Relaxed structures: KLi6BiO6

In KLi6BiO6, every K atom was replaced by Na, Rb, Ag or Cs. Each began in the structure of KLi6BiO6, and the atoms and the lattice relaxed within its symmetry.

RbLi6BiO6 (R-3m), held on the lattice of KLi6BiO6, relaxed in PBE (VASP):
{"group": "R-3m", "cell": {"a": 8.518, "c": 7.378}, "sites": [["Bi", "3a", 0, 0, 0], ["Li", "18f", 0, 0.3439, 0], ["O", "18h", 0.0847, 0.5424, 0.8216], ["Rb", "3b", 0, 0, 0.5]]}
